Crystal record: Ga3AlSb2As2 (P3m1)

This crystal was derived from Ga3AlP2As2 (P3m1; itself made from GaAs by substitution) by replacing P by Sb.

PBEsol: plane-wave DFT (VASP), gave the structure
PET-OMat-S: machine-learned potential, relaxed for itself

Computing times, on virtual CPUs of a shared server
Method | k-points | One run
PBEsol (VASP) | 11×11×3 | not given
SCAN (GPAW) | 11×11×3 | 3.6 min on 6 CPUs
PET-OMat-S | n/a | under 1 s on 1 CPU
One run is the wall time to compute the 8-atom cell from scratch, at fixed geometry with those k-points, plus any analysis of its bands, orbitals and charges, which differs between methods.

The density of states is a broadened average over interpolated bands, and can be 20% or more from the value at the Fermi level itself.

data_Ga3AlSb2As2
_symmetry_space_group_name_H-M 'P3m1'
_symmetry_Int_Tables_number 156
_cell_length_a 4.163
_cell_length_b 4.163
_cell_length_c 13.747
_cell_angle_alpha 90
_cell_angle_beta 90
_cell_angle_gamma 120
loop_
_atom_site_label
_atom_site_fract_x
_atom_site_fract_y
_atom_site_fract_z
Al1 0.3333 0.6667 0.7419
Sb1 0 0 0.8152
Sb2 0 0 0.3132
Ga1 0 0 0.5061
Ga2 0 0 0.0079
Ga3 0.3333 0.6667 0.2425
As1 0.3333 0.6667 0.5619
As2 0.3333 0.6667 0.0633

At 0 K, PET-OMat-S finds no imaginary vibration in a supercell of 32 atoms.

Method | Formation energy (eV/atom) | Volume per atom (Å³) | Bulk modulus (GPa) | Density of states at E_F (states/eV per atom)
PBEsol | −0.173 | 25.80 | n/a | 0.03
PET-OMat-S | −0.208 | 26.99 | 50 | n/a

It has no band gap in PBEsol.